Ni3N4 (Fd-3m)

Ni3N4 was modelled from Ni3O4 (I41/amd; itself made from Mn3O4 by substitution) by replacing O by N.

How was it computed?
The geometry is from PBEsol (our DFT code, 420 eV cutoff) under symmetry constraints. Values from the machine-learned potential PET-OMAD-S follow a separate relaxation.

Computing times, on virtual CPUs of a shared Intel Xeon (Granite Rapids) server
Method | k-points | One run
PBEsol (our DFT code) | 7×7×7 | 37 s on 1 CPU
r2SCAN (our DFT code) | 7×7×7 | 38 s on 1 CPU
PET-OMAD-S | n/a | under 1 s on 1 CPU
One run is the wall time to compute the 14-atom cell from scratch, at fixed geometry with those k-points, plus any analysis of its bands, orbitals and charges, which differs between methods.

The density of states is a broadened average over interpolated bands, and can be 20% or more from the value at the Fermi level itself. The properties listed below are for a state with no moment on Ni.

Where are the atoms?
Cubic, Fd-3m (No. 227, origin choice 1), with a = 7.884 Å
N 32e (0.117, 0.117, 0.383)
Ni 8a (0, 0, 0), 16d (0.125, 0.125, 0.625)

What does the calculation predict?
Formation energy (eV/atom): PBEsol gives 0.500
Volume per atom (Å³): PBEsol gives 8.75, PET-OMAD-S gives 8.73
Bulk modulus (GPa): PBEsol gives 271
Density of states within 0.4 eV of E_F (states/eV per atom): PBEsol gives 0.55
Shear modulus (GPa): PBEsol gives 76
Highest phonon at Γ (cm⁻¹): PBEsol gives 687, PET-OMAD-S gives 700

It has no band gap in PBEsol, and the states at the Fermi level are mainly Ni d and N p. Local-orbital PBEsol in the program SIESTA disagrees on the formation energy, giving 0.264 eV/atom.

What is known of its stability?
At 0 K, PBEsol finds no imaginary vibration at the zone centre, though PET-OMAD-S finds it unstable against strain. In PBEsol it is unstable against its elements.